Magnetic moments of Na2Ni5Ge4O14 (P-1)

The starting structure is that of Na2Cu5Si4O14 (P-1), with Cu replaced by Ni, and Si replaced by Ge.

Method
VASP relaxed the atoms and the lattice in PBE+U, with PBE PAW potentials (O, Na_pv, Ni_pv, Ge_d), a 520 eV cutoff, Gaussian smearing of 0.05 eV, U = 6.2 eV on Ni d and 4×4×3 k-points along the computed cell's own vectors. r2SCAN was run once at that geometry, with no U, from the same starting spins. The spins are collinear and spin–orbit coupling is left out, so no moment has an orbital part. An atom's moment is the part within a sphere round it, so the atoms' moments needn't add up to the cell's. In a test, such moments on V to Ni lay typically 0.2 to 0.4 μB from measured ordered moments. In a test, a search of spin orders like the one below ended with antiparallel spins for three in four known antiferromagnets, and with parallel ones for seven in eight ferromagnets.

Computing times, on virtual CPUs of a shared Intel Xeon server
Method | k-points | Work | Runs | Total CPU time
PBE+U (VASP) | 4×4×3 | 1 cell of 25 atoms, relaxed | 8 | 55 h
r2SCAN (VASP) | 4×4×3 | 1 cell of 25 atoms, fixed geometry | 1 | 14 h
A total includes any relaxation, mostly from another method's geometry, and further runs for band edges, spin states, other properties or references, whose cells and meshes can differ.

The PBE+U formation energy is against the pure elements, each relaxed by the same method but with no U on Ni. It includes the fitted corrections of Wang et al. (2021) that the Materials Project uses: −0.687 eV for each O and −2.541 eV for each Ni. In a test on known compounds, such values lay typically 0.05 eV per atom from measured enthalpies, and over 0.18 in one case of ten. It doesn't show whether the crystal is stable against other compounds.

Results
Net spin moment of the 25-atom cell: PBE+U gives 2.00 μB, r2SCAN gives 2.00 μB
Formation energy: PBE+U gives −1.724 eV/atom
Volume: PBE+U gives 12.68 Å³ per atom

In PBE+U the state given has antiparallel spins that don't cancel, and a gap at the computed k-points. Its spins started with sizes of 3 μB on Ni. The crystal was first relaxed from a start with parallel spins, and two other patterns of signs were then tried at that geometry. The lower lay 9 meV per atom of Ni below the first state, so it was relaxed in its turn and is the one given. The first had parallel spins, with a net moment of 10.00 μB for this cell. So small a difference leaves the true order open. The relaxation kept the symmetry of the atoms and their starting spins. Any distortions of under 0.02 Å were then averaged out.

Structure
The crystal is triclinic (P-1). Its 25-atom cell in POSCAR format:
Na2Ni5Ge4O14
1.0
5.6959 -0.3013 -0.0972
2.4007 7.2957 -0.1189
0.1129 3.6703 7.4555
O Na Ni Ge
14 2 5 4
Direct
0.1719 0.0817 0.9444
0.0433 0.4944 0.8042
0.0849 0.8807 0.715
0.9151 0.1193 0.285
0.3294 0.1751 0.4616
0.4187 0.2878 0.09
0.9567 0.5056 0.1958
0.8281 0.9183 0.0556
0.6706 0.8249 0.5384
0.8291 0.3019 0.5377
0.4635 0.6999 0.2429
0.5365 0.3001 0.7571
0.1709 0.6981 0.4623
0.5813 0.7122 0.91
0.2333 0.6232 0.0222
0.7667 0.3768 0.9778
0.872 0.093 0.7918
0.5 0.5 0.5
0.128 0.907 0.2082
0.421 0.9175 0.6803
0.579 0.0825 0.3197
0.6923 0.7246 0.102
0.0098 0.2662 0.3796
0.9902 0.7338 0.6204
0.3077 0.2754 0.898

Spin moments in μB, in the same order of atoms:
PBE+U: −0.04 0.00 0.02 0.02 0.07 0.01 0.00 −0.04 0.07 −0.01 0.00 0.00 −0.01 0.01 0.00 0.00 −1.80 1.80 −1.80 1.79 1.79 0.00 0.00 0.00 0.00
r2SCAN: −0.08 0.00 0.04 0.04 0.12 0.03 0.00 −0.08 0.12 −0.01 −0.01 −0.01 −0.01 0.03 0.00 0.00 −1.68 1.71 −1.68 1.67 1.67 0.00 0.00 0.00 0.00